Relaxed structures: YPd3

In YPd3, every Y atom was replaced by Sc or La. Each began in the structure of YPd3, and the atoms and the lattice relaxed within its symmetry.

YPd3 (Pm-3m), relaxed in PBEsol (VASP):
{"group": "Pm-3m", "cell": {"a": 4.058}, "sites": [["Pd", "3c", 0, 0.5, 0.5], ["Y", "1a", 0, 0, 0]]}

YPd3 (Pm-3m), relaxed in LDA (GPAW):
{"group": "Pm-3m", "cell": {"a": 4.015}, "sites": [["Pd", "3c", 0, 0.5, 0.5], ["Y", "1a", 0, 0, 0]]}

YPd3 (Pm-3m), relaxed in WC (SIESTA):
{"group": "Pm-3m", "cell": {"a": 4.065}, "sites": [["Pd", "3c", 0, 0.5, 0.5], ["Y", "1a", 0, 0, 0]]}

ScPd3 (Pm-3m), relaxed in WC (SIESTA):
{"group": "Pm-3m", "cell": {"a": 3.947}, "sites": [["Pd", "3c", 0, 0.5, 0.5], ["Sc", "1a", 0, 0, 0]]}

LaPd3 (Pm-3m), relaxed in WC (SIESTA):
{"group": "Pm-3m", "cell": {"a": 4.17}, "sites": [["La", "1a", 0, 0, 0], ["Pd", "3c", 0, 0.5, 0.5]]}

ScPd3 (Pm-3m), held on the lattice of YPd3, relaxed in PBEsol (VASP):
{"group": "Pm-3m", "cell": {"a": 4.058}, "sites": [["Pd", "3c", 0, 0.5, 0.5], ["Sc", "1a", 0, 0, 0]]}

ScPd3 (Pm-3m), held on the lattice of YPd3, relaxed in LDA (GPAW):
{"group": "Pm-3m", "cell": {"a": 4.015}, "sites": [["Pd", "3c", 0, 0.5, 0.5], ["Sc", "1a", 0, 0, 0]]}

ScPd3 (Pm-3m), held on the lattice of YPd3, relaxed in WC (SIESTA):
{"group": "Pm-3m", "cell": {"a": 4.065}, "sites": [["Pd", "3c", 0, 0.5, 0.5], ["Sc", "1a", 0, 0, 0]]}
